Relaxed structures: LuCrO3

Hydrostatic pressure was applied to LuCrO3. The atoms and the lattice relaxed at each pressure.

LuCrO3 (Pnma), at 3 GPa, spin-polarized, not the ground state, relaxed in PBEsol (doubtful):
{"group": "Pnma", "cell": {"a": 5.478, "b": 7.386, "c": 5.095}, "sites": [["Cr", "4b", 0, 0, 0.5], ["Lu", "4c", 0.0757, 0.25, 0.9769], ["O", "4c", 0.0419, 0.75, 0.619], ["O", "8d", 0.1941, 0.5592, 0.1867]]}

LuCrO3 (Pnma), at 6 GPa, spin-polarized, not the ground state, relaxed in PBEsol (doubtful):
{"group": "Pnma", "cell": {"a": 5.462, "b": 7.351, "c": 5.068}, "sites": [["Cr", "4b", 0, 0, 0.5], ["Lu", "4c", 0.0764, 0.25, 0.9765], ["O", "4c", 0.0412, 0.75, 0.6189], ["O", "8d", 0.1938, 0.5588, 0.1858]]}

LuCrO3 (Pnma), at 9 GPa, spin-polarized, not the ground state, relaxed in PBEsol (doubtful):
{"group": "Pnma", "cell": {"a": 5.448, "b": 7.317, "c": 5.042}, "sites": [["Cr", "4b", 0, 0, 0.5], ["Lu", "4c", 0.0772, 0.25, 0.9762], ["O", "4c", 0.0406, 0.75, 0.6189], ["O", "8d", 0.1935, 0.5585, 0.1849]]}
